CsLiSnBr5Cl (P1)

CsLiSnBr5Cl was derived from CsLiSnCl6 (P312) by replacing 83.3% of the Cl by Br in an ordered pattern.

How was it computed?
We optimised the atoms and lattice with plane-wave HSE06. For comparison we relaxed it with r2SCAN and the machine-learned potential MACE-MPA-0+D3(BJ).

Computing times, on virtual CPUs of a shared AMD EPYC server
Method | k-points | One run
HSE06 | 5×5×4 | 3 min on 4 CPUs
r2SCAN | 5×5×4 | 3.5 min on 1 CPU
r2SCAN+D3(BJ) | 5×5×4 | 97 s on 1 CPU
MACE-MPA-0+D3(BJ) | n/a | under 1 s on 1 CPU
One run is the wall time to compute the 9-atom cell from scratch, at fixed geometry with those k-points, plus any analysis of its bands, orbitals and charges, which differs between methods.

The formation energy's elemental references include the Br2 molecule.

What does the calculation predict?
Property | Method and value
Band gap (eV) | HSE06 gives 3.27, r2SCAN gives 2.50
Formation energy (eV/atom) | HSE06 gives −1.324, r2SCAN gives −1.445, MACE-MPA-0+D3(BJ) gives −1.448
Volume per atom (Å³) | HSE06 gives 37.64, r2SCAN gives 37.07, MACE-MPA-0+D3(BJ) gives 36.28
Bulk modulus (GPa) | MACE-MPA-0+D3(BJ) gives 10
Harmonic-mean electron mass (m_e) | r2SCAN gives 1.011
Shear modulus (GPa) | MACE-MPA-0+D3(BJ) gives 4

In HSE06 the gap is direct.

What is known of its stability?
At 0 K, HSE06 finds no imaginary vibration at the zone centre.

Where are the atoms?
The crystal is triclinic, P1 (No. 1), with a = 6.883 Å, b = 6.917 Å, c = 8.125 Å, α = 91.0°, β = 91.7°, γ = 118.8°. Its sites are Li (0.345, 0.669, 0.505); Br (0.646, 0.008, 0.322), (0.360, 0.347, 0.313), (0.976, 0.622, 0.319), (0.394, 0.032, 0.691), (0.000, 0.387, 0.697); Cl (0.637, 0.622, 0.669); Sn (0.669, 0.337, 0.501); Cs (0.973, 0.973, 0.985).